Relaxed structures: Pt3Au2Cu4

One point defect at a time was put into Pt3Au2Cu4: Pt-on-Cu antisite (next to 3 Au, 3 Cu and 6 Pt); Pt vacancy (next to 3 Au, 6 Cu and 3 Pt); Cu-on-Pt antisite (next to 3 Au, 6 Cu and 3 Pt). The perfect cell has 36 atoms. Its lattice was held, and the atoms relaxed.

Pt3Au2Cu4 (C2/m), relaxed in PBEsol:
{"group": "C2/m", "cell": {"a": 8.261, "b": 3.898, "c": 8.038, "beta": 104.52}, "sites": [["Au", "4i", 0.1692, 0.5, 0.2167], ["Cu", "4i", 0.0049, 0, 0.3379], ["Cu", "4i", 0.165, 0.5, 0.8894], ["Pt", "2a", 0, 0, 0], ["Pt", "4i", 0.1634, 0.5, 0.562]]}

A neutral Pt-on-Cu antisite (next to 3 Au, 3 Cu and 6 Pt) in Pt3Au2Cu4 (C2/m), 36-atom cell, relaxed in r2SCAN:
36
Lattice="0 -7.8554 0 8.2966 0 0.0116 -2.0013 3.9277 7.8292" pbc="T T T"
Pt 8.288 -3.928 0.013
Cu 2.558 0 0.842
Cu 6.71 -5.913 0.901
Cu 2.583 -3.928 0.854
Cu 6.71 -1.942 0.901
Au 1.021 -5.863 1.662
Au 5.129 -3.928 1.693
Au 1.021 -1.993 1.662
Au 5.042 0 1.711
Cu 3.518 -5.877 2.662
Cu -0.628 -3.928 2.651
Cu 3.518 -1.978 2.662
Pt -0.652 0 2.65
Pt 1.928 -3.928 3.426
Pt 1.953 0 3.418
Pt 6.031 -5.858 3.467
Pt 6.031 -1.997 3.467
Pt 4.376 -3.928 4.42
Pt 0.234 -1.975 4.392
Pt 4.369 0 4.445
Pt 0.234 1.975 4.392
Cu 6.932 -3.928 5.199
Cu 2.772 -1.964 5.186
Cu 6.928 0 5.232
Cu 2.772 1.964 5.186
Au 1.173 -3.928 6.126
Au 1.184 0 6.132
Au 5.306 -1.965 6.167
Au 5.306 1.965 6.167
Cu -0.41 -1.955 6.936
Cu -0.41 1.955 6.936
Cu 3.726 -3.928 6.98
Cu 3.733 0 6.982
Pt -1.97 -3.928 7.795
Pt 2.15 -1.962 7.824
Pt 2.15 1.962 7.824

A neutral Pt-on-Cu antisite (next to 3 Au, 3 Cu and 6 Pt) in Pt3Au2Cu4 (C2/m), 36-atom cell, relaxed in PBEsol:
36
Lattice="0 -7.795 0 8.2607 0 -0.0064 -2.0096 3.8975 7.7831" pbc="T T T"
Pt 8.251 -3.898 -0.004
Cu 2.567 -3.898 0.843
Cu 2.543 0 0.833
Cu 6.676 -5.865 0.878
Cu 6.676 -1.93 0.878
Au 1.009 -5.819 1.654
Au 5.1 -3.898 1.675
Au 1.009 -1.976 1.654
Au 5.019 0 1.691
Cu 3.494 -5.832 2.632
Cu -0.636 -3.898 2.629
Cu 3.494 -1.963 2.632
Pt -0.656 0 2.632
Pt 5.997 -5.815 3.435
Pt 1.909 -3.898 3.405
Pt 5.997 -1.98 3.435
Pt 1.935 0 3.399
Pt 4.348 -3.898 4.378
Pt 0.226 -1.96 4.358
Pt 4.349 0 4.398
Pt 0.226 1.96 4.358
Cu 6.894 -3.898 5.154
Cu 2.754 -1.948 5.151
Cu 6.891 0 5.189
Cu 2.754 1.948 5.151
Au 1.157 -3.898 6.082
Au 5.272 -1.951 6.112
Au 1.167 0 6.086
Au 5.272 1.951 6.112
Cu 3.697 -3.898 6.928
Cu -0.423 -1.94 6.894
Cu 3.702 0 6.927
Cu -0.423 1.94 6.894
Pt -1.98 -3.898 7.752
Pt 2.122 -1.947 7.77
Pt 2.122 1.947 7.77

A neutral Pt vacancy (next to 3 Au, 6 Cu and 3 Pt) in Pt3Au2Cu4 (C2/m), 36-atom cell, relaxed in r2SCAN:
35
Lattice="0 -7.8554 0 8.2966 0 0.0116 -2.0013 3.9277 7.8292" pbc="T T T"
Pt 8.279 -3.928 0.014
Pt 0.037 0 0.02
Cu 2.556 -3.928 0.85
Cu 6.722 -5.916 0.889
Cu 6.722 -1.939 0.889
Cu 2.563 0 0.882
Au 1.013 -5.931 1.735
Au 5.131 -3.928 1.696
Au 1.013 -1.924 1.735
Au 5.076 0 1.725
Cu -0.633 -3.928 2.646
Cu 3.496 -5.904 2.684
Cu 3.496 -1.952 2.684
Cu -0.584 0 2.671
Pt 6.06 -5.916 3.435
Pt 1.905 -3.928 3.425
Pt 6.06 -1.939 3.435
Pt 4.374 -3.928 4.404
Pt 0.247 -1.945 4.388
Pt 4.252 0 4.39
Pt 0.247 1.945 4.388
Cu 6.926 -3.928 5.176
Cu 2.774 -1.987 5.184
Cu 6.924 0 5.17
Cu 2.774 1.987 5.184
Au 1.233 0 6.037
Au 1.165 -3.928 6.136
Au 5.317 -1.963 6.141
Au 5.317 1.963 6.141
Cu 3.745 -3.928 6.99
Cu -0.405 -1.93 6.966
Cu 3.726 0 6.957
Cu -0.405 1.93 6.966
Pt 2.138 -1.958 7.834
Pt 2.138 1.958 7.834

A neutral Pt vacancy (next to 3 Au, 6 Cu and 3 Pt) in Pt3Au2Cu4 (C2/m), 36-atom cell, relaxed in PBEsol:
35
Lattice="0 -7.795 0 8.2607 0 -0.0064 -2.0096 3.8975 7.7831" pbc="T T T"
Pt 4.122 -5.842 -0.004
Pt 8.244 -3.898 -0.001
Pt 4.122 -1.953 -0.004
Pt 0.038 0 0.014
Cu 2.542 -3.898 0.84
Cu 6.69 -5.869 0.869
Cu 6.69 -1.926 0.869
Cu 2.552 0 0.881
Au 1 -5.883 1.72
Au 5.101 -3.898 1.68
Au 1 -1.912 1.72
Au 5.059 0 1.704
Cu -0.64 -3.898 2.627
Cu -0.592 0 2.648
Cu 3.468 -5.863 2.651
Cu 3.468 -1.932 2.651
Pt 6.023 -5.87 3.408
Pt 1.888 -3.898 3.406
Pt 6.023 -1.925 3.408
Pt 4.23 0 4.349
Pt 4.348 -3.898 4.358
Pt 0.24 -1.928 4.351
Pt 0.24 1.928 4.351
Cu 6.89 -3.898 5.133
Cu 2.753 -1.973 5.149
Cu 6.887 0 5.132
Cu 2.753 1.973 5.149
Au 1.219 0 5.994
Au 1.144 -3.898 6.094
Au 5.281 -1.947 6.087
Au 5.281 1.947 6.087
Cu 3.713 -3.898 6.933
Cu -0.417 -1.914 6.92
Cu 3.697 0 6.909
Cu -0.417 1.914 6.92

A neutral Cu-on-Pt antisite (next to 3 Au, 6 Cu and 3 Pt) in Pt3Au2Cu4 (C2/m), 36-atom cell, relaxed in r2SCAN:
36
Lattice="0 -7.8554 0 8.2966 0 0.0116 -2.0013 3.9277 7.8292" pbc="T T T"
Pt 4.146 -5.891 0.009
Pt -0.001 -3.928 0.006
Pt 4.146 -1.964 0.009
Cu 6.719 -5.9 0.88
Cu 2.558 -3.928 0.86
Cu 6.719 -1.956 0.88
Cu 2.574 0 0.894
Au 1.001 -5.923 1.715
Au 5.121 -3.928 1.705
Au 1.001 -1.932 1.715
Au 5.109 0 1.712
Cu -0.63 -3.928 2.647
Cu 3.499 -5.908 2.675
Cu 3.499 -1.948 2.675
Cu -0.617 0 2.652
Pt 6.064 -5.904 3.434
Pt 1.911 -3.928 3.421
Pt 6.064 -1.951 3.434
Cu 1.872 0 3.449
Pt 4.374 -3.928 4.412
Pt 0.249 -1.936 4.391
Pt 4.277 0 4.385
Pt 0.249 1.936 4.391
Cu 6.929 -3.928 5.174
Cu 2.775 -1.983 5.188
Cu 6.921 0 5.179
Cu 2.775 1.983 5.188
Au 1.164 -3.928 6.138
Au 5.322 -1.958 6.138
Au 1.216 0 6.1
Au 5.322 1.958 6.138
Cu 3.743 -3.928 6.979
Cu -0.406 -1.943 6.961
Cu 3.739 0 6.97
Cu -0.406 1.943 6.961
Pt -1.975 3.928 7.828

A neutral Cu-on-Pt antisite (next to 3 Au, 6 Cu and 3 Pt) in Pt3Au2Cu4 (C2/m), 36-atom cell, relaxed in PBEsol:
36
Lattice="0 -7.795 0 8.2607 0 -0.0064 -2.0096 3.8975 7.7831" pbc="T T T"
Pt 4.128 -5.846 0
Pt -0.002 -3.898 0.007
Pt 4.128 -1.949 0
Cu 2.545 -3.898 0.849
Cu 6.686 -5.854 0.861
Cu 6.686 -1.941 0.861
Cu 2.56 0 0.885
Au 0.989 -5.875 1.702
Au 5.092 -3.898 1.687
Au 0.989 -1.92 1.702
Au 5.086 0 1.693
Cu 3.474 -5.864 2.643
Cu -0.637 -3.898 2.627
Cu 3.474 -1.931 2.643
Cu -0.622 0 2.631
Pt 6.027 -5.859 3.406
Pt 1.893 -3.898 3.402
Pt 6.027 -1.936 3.406
Cu 1.859 0 3.422
Pt 4.26 0 4.347
Pt 4.348 -3.898 4.367
Pt 0.24 -1.923 4.356
Pt 0.24 1.923 4.356
Cu 6.892 -3.898 5.133
Cu 6.884 0 5.139
Cu 2.755 -1.966 5.152
Cu 2.755 1.966 5.152
Au 1.147 -3.898 6.094
Au 5.285 -1.943 6.085
Au 1.198 0 6.055
Au 5.285 1.943 6.085
Cu 3.712 -3.898 6.925
Cu -0.419 -1.929 6.916
Cu 3.709 0 6.92
Cu -0.419 1.929 6.916
Pt -1.985 -3.898 7.78
